Relaxed structures: RuIrGeSi

In RuIrGeSi, every Si atom was replaced by Ti or V. Each began in the structure of RuIrGeSi, and the atoms and the lattice relaxed within its symmetry.

RuIrGeSi (P4mm), relaxed in r2SCAN (our DFT code):
{"group": "P4mm", "cell": {"a": 2.897, "c": 6.425}, "sites": [["Ge", "1b", 0.5, 0.5, 0.2609], ["Ir", "1a", 0, 0, 0.9747], ["Ru", "1a", 0, 0, 0.5224], ["Si", "1b", 0.5, 0.5, 0.742]]}

RuIrGeSi (P4mm), relaxed in AM05 (VASP):
{"group": "P4mm", "cell": {"a": 2.894, "c": 6.352}, "sites": [["Ge", "1b", 0.5, 0.5, 0.2603], ["Ir", "1a", 0, 0, 0.9774], ["Ru", "1a", 0, 0, 0.5207], ["Si", "1b", 0.5, 0.5, 0.7416]]}

RuIrGeSi (P4mm), relaxed in r2SCAN+SOC (our DFT code):
{"group": "P4mm", "cell": {"a": 2.897, "c": 6.431}, "sites": [["Ge", "1b", 0.5, 0.5, 0.2609], ["Ir", "1a", 0, 0, 0.9745], ["Ru", "1a", 0, 0, 0.5227], ["Si", "1b", 0.5, 0.5, 0.7419]]}

RuIrGeTi (P4mm), unstable to distortion according to a learned potential, relaxed in PBEsol (our DFT code):
{"group": "P4mm", "cell": {"a": 3.133, "c": 5.779}, "sites": [["Ge", "1b", 0.5, 0.5, 0.2552], ["Ir", "1a", 0, 0, 0.9992], ["Ru", "1a", 0, 0, 0.4925], ["Ti", "1b", 0.5, 0.5, 0.7531]]}

RuIrGeTi (P4mm), unstable to distortion according to a learned potential, relaxed in AM05 (VASP):
{"group": "P4mm", "cell": {"a": 3.127, "c": 5.772}, "sites": [["Ge", "1b", 0.5, 0.5, 0.2549], ["Ir", "1a", 0, 0, 0.9998], ["Ru", "1a", 0, 0, 0.4926], ["Ti", "1b", 0.5, 0.5, 0.7527]]}

RuIrGeV (P4mm), relaxed in PBEsol (our DFT code):
{"group": "P4mm", "cell": {"a": 2.841, "c": 6.718}, "sites": [["Ge", "1b", 0.5, 0.5, 0.2591], ["Ir", "1a", 0, 0, 0.0051], ["Ru", "1a", 0, 0, 0.4921], ["V", "1b", 0.5, 0.5, 0.7437]]}

RuIrGeV (P4mm), relaxed in AM05 (VASP):
{"group": "P4mm", "cell": {"a": 2.838, "c": 6.698}, "sites": [["Ge", "1b", 0.5, 0.5, 0.2591], ["Ir", "1a", 0, 0, 0.0057], ["Ru", "1a", 0, 0, 0.4915], ["V", "1b", 0.5, 0.5, 0.7437]]}

RuIrGeV (P4mm), relaxed in r2SCAN+SOC (our DFT code):
{"group": "P4mm", "cell": {"a": 2.861, "c": 6.701}, "sites": [["Ge", "1b", 0.5, 0.5, 0.2595], ["Ir", "1a", 0, 0, 0.0091], ["Ru", "1a", 0, 0, 0.488], ["V", "1b", 0.5, 0.5, 0.7434]]}
